Relaxed structures: Zr2InC

One point defect at a time was put into Zr2InC: In vacancy; C interstitial; N interstitial. The perfect cell has 32 atoms. Its lattice was held, and the atoms relaxed.

Zr2InC (P63/mmc), relaxed in PBEsol (VASP):
{"group": "P6_3/mmc", "cell": {"a": 3.331, "c": 14.93}, "sites": [["C", "2a", 0, 0, 0], ["In", "2d", "1/3", "2/3", 0.75], ["Zr", "4f", "1/3", "2/3", 0.0824]]}

A neutral In vacancy in Zr2InC (P63/mmc), 32-atom cell, relaxed in PBEsol (VASP):
{"group": "P-6m2", "cell": {"a": 6.662, "c": 14.93}, "sites": [["C", "2i", "2/3", "1/3", 0.2484], ["C", "6n", 0.1666, 0.3332, 0.2483], ["In", "1d", "1/3", "2/3", 0.5], ["In", "3j", 0.0019, 0.501, 0], ["In", "3k", 0.3336, 0.1668, 0.5], ["Zr", "2g", 0, 0, 0.3307], ["Zr", "2h", "1/3", "2/3", 0.166], ["Zr", "6n", 0.0007, 0.5004, 0.3311], ["Zr", "6n", 0.3364, 0.1682, 0.1663]]}

A neutral C interstitial in Zr2InC (P63/mmc), 32-atom cell, relaxed in PBEsol (VASP):
{"group": "P3m1", "cell": {"a": 6.662, "c": 14.93}, "sites": [["C", "1b", "1/3", "2/3", 0.3326], ["C", "1b", "1/3", "2/3", 0.5125], ["C", "1b", "1/3", "2/3", 0.9984], ["C", "3d", 0.3297, 0.1648, 0.5018], ["C", "3d", 0.3327, 0.1663, 0.999], ["In", "1a", 0, 0, 0.7515], ["In", "1c", "2/3", "1/3", 0.2496], ["In", "3d", 0.1651, 0.3303, 0.2458], ["In", "3d", 0.5018, 0.0036, 0.7505], ["Zr", "1a", 0, 0, 0.0828], ["Zr", "1a", 0, 0, 0.4187], ["Zr", "1c", "2/3", "1/3", 0.5817], ["Zr", "1c", "2/3", "1/3", 0.9169], ["Zr", "3d", 0.0067, 0.5034, 0.4167], ["Zr", "3d", 0.1661, 0.3323, 0.5853], ["Zr", "3d", 0.1664, 0.3328, 0.9167], ["Zr", "3d", 0.5003, 0.0007, 0.0806]]}

A neutral N interstitial in Zr2InC (P63/mmc), 32-atom cell, relaxed in PBEsol (VASP):
{"group": "P3m1", "cell": {"a": 6.662, "c": 14.93}, "sites": [["C", "1c", "2/3", "1/3", 0.5052], ["C", "1c", "2/3", "1/3", 0.9921], ["C", "3d", 0.1664, 0.3328, 0.9935], ["C", "3d", 0.167, 0.3339, 0.5025], ["In", "1a", 0, 0, 0.2779], ["In", "1b", "1/3", "2/3", 0.7497], ["In", "3d", 0.3344, 0.1672, 0.7486], ["In", "3d", 0.5004, 0.0008, 0.2512], ["N", "1a", 0, 0, 0.1428], ["Zr", "1a", 0, 0, 0.5844], ["Zr", "1a", 0, 0, 0.9098], ["Zr", "1b", "1/3", "2/3", 0.0783], ["Zr", "1b", "1/3", "2/3", 0.4184], ["Zr", "3d", 0.0021, 0.501, 0.5852], ["Zr", "3d", 0.3223, 0.1611, 0.081], ["Zr", "3d", 0.3398, 0.1699, 0.4223], ["Zr", "3d", 0.5002, 0.0003, 0.9138]]}
